Relaxed structures: Hf2CoRh

In Hf2CoRh, a fraction x of the Rh atoms was replaced by Cu. Every composition used one cell of 16 atoms with 4 of these sites, and the atoms and the lattice relaxed.

Hf2CoRh (P4/mmm), relaxed in r2SCAN (VASP):
{"group": "P4/mmm", "cell": {"a": 3.186, "c": 6.373}, "sites": [["Co", "1c", 0.5, 0.5, 0], ["Hf", "2g", 0, 0, 0.2396], ["Rh", "1d", 0.5, 0.5, 0.5]]}

Hf2CoRh (P4/mmm), relaxed in PBEsol (Quantum ESPRESSO):
{"group": "P4/mmm", "cell": {"a": 3.16, "c": 6.371}, "sites": [["Co", "1c", 0.5, 0.5, 0], ["Hf", "2g", 0, 0, 0.2394], ["Rh", "1d", 0.5, 0.5, 0.5]]}

Hf8Co4CuRh3 (I4/mmm), spin-polarized, relaxed in PBEsol (Quantum ESPRESSO):
{"group": "I4/mmm", "cell": {"a": 6.321, "c": 12.71}, "sites": [["Co", "4d", 0, 0.5, 0.25], ["Co", "4e", 0, 0, 0.2453], ["Cu", "2b", 0, 0, 0.5], ["Hf", "16m", 0.2487, 0.2487, 0.3703], ["Rh", "2a", 0, 0, 0], ["Rh", "4c", 0, 0.5, 0]]}

Hf4Co2CuRh (P4/mmm), spin-polarized, relaxed in r2SCAN (VASP):
{"group": "P4/mmm", "cell": {"a": 4.544, "c": 6.356}, "sites": [["Co", "1a", 0, 0, 0], ["Co", "1c", 0.5, 0.5, 0], ["Cu", "1b", 0, 0, 0.5], ["Hf", "4i", 0, 0.5, 0.2439], ["Rh", "1d", 0.5, 0.5, 0.5]]}

Hf4Co2CuRh (P4/mmm), spin-polarized, relaxed in PBEsol (Quantum ESPRESSO):
{"group": "P4/mmm", "cell": {"a": 4.456, "c": 6.372}, "sites": [["Co", "1a", 0, 0, 0], ["Co", "1c", 0.5, 0.5, 0], ["Cu", "1b", 0, 0, 0.5], ["Hf", "4i", 0, 0.5, 0.2405], ["Rh", "1d", 0.5, 0.5, 0.5]]}

Hf8Co4Cu3Rh (I4/mmm), spin-polarized, relaxed in PBEsol (Quantum ESPRESSO):
{"group": "I4/mmm", "cell": {"a": 6.312, "c": 12.626}, "sites": [["Co", "4d", 0, 0.5, 0.25], ["Co", "4e", 0, 0, 0.2465], ["Cu", "2b", 0, 0, 0.5], ["Cu", "4c", 0, 0.5, 0], ["Hf", "16m", 0.2485, 0.2485, 0.3704], ["Rh", "2a", 0, 0, 0]]}

Hf2CoCu (P4/mmm), spin-polarized, relaxed in r2SCAN (VASP):
{"group": "P4/mmm", "cell": {"a": 3.18, "c": 6.418}, "sites": [["Co", "1c", 0.5, 0.5, 0], ["Cu", "1d", 0.5, 0.5, 0.5], ["Hf", "2g", 0, 0, 0.2452]]}

Hf2CoCu (P4/mmm), spin-polarized, relaxed in PBEsol (Quantum ESPRESSO):
{"group": "P4/mmm", "cell": {"a": 3.134, "c": 6.372}, "sites": [["Co", "1c", 0.5, 0.5, 0], ["Cu", "1d", 0.5, 0.5, 0.5], ["Hf", "2g", 0, 0, 0.2412]]}
